Hf5TiMo2N4 (C2)

Hf5TiMo2N4 was derived from Ti3MoN2 (Imm2; itself made from Ti2N by substitution) by replacing 83.3% of the Ti by Hf in an ordered pattern.

Method
The geometry is from r2SCAN (VASP, 520 eV cutoff) under symmetry constraints. Values from the machine-learned potential PET-OMAD-S follow a separate relaxation.

Computing times, on virtual CPUs of a shared Intel Xeon server
Method | k-points | One run
r2SCAN (VASP) | 7×7×6 | 3.6 min on 8 CPUs
rSCAN (VASP) | 7×7×6 | 5.5 min on 4 CPUs
PET-OMAD-S | n/a | under 1 s on 1 CPU
One run is the wall time to compute the 12-atom cell from scratch, at fixed geometry with those k-points, plus any analysis of its bands, orbitals and charges, which differs between methods.

The density of states is a broadened average over interpolated bands, and can be 20% or more from the value at the Fermi level itself.

Structure
The crystal is monoclinic (C2). Its primitive cell in extended XYZ format, in Å:
12
Lattice="-2.2122 2.1637 -4.4774 2.2122 -2.1637 -4.4774 -4.4235 -4.3265 0" pbc="T T T"
N -4.371 -2.164 -2.289
N -0.053 -2.162 -2.289
N 0 0 -8.895
N -2.212 -2.163 -4.384
Hf 0 0 -6.763
Hf -4.406 -2.162 -4.387
Hf -0.018 -2.165 -4.387
Hf 0 0 -2.11
Hf -2.212 -2.163 -6.585
Ti -2.212 -2.163 -2.356
Mo -2.203 -4.329 -4.641
Mo -2.22 0.002 -4.641

Properties
Formation energy (eV/atom): r2SCAN gives −1.140, PET-OMAD-S gives −1.153
Volume per atom (Å³): r2SCAN gives 14.28, PET-OMAD-S gives 13.91
Bulk modulus (GPa): PET-OMAD-S gives 185
Density of states within 0.4 eV of E_F (states/eV per atom): r2SCAN gives 0.53

It has no band gap in r2SCAN, and the states at the Fermi level are mainly Hf d and Mo d.

Stability
At 0 K, PET-OMAD-S finds no imaginary vibration in a supercell of 48 atoms. Its r2SCAN energy of mixing from Ti3MoN2 and Hf3MoN2 in the Imm2 structure is +18 meV/atom.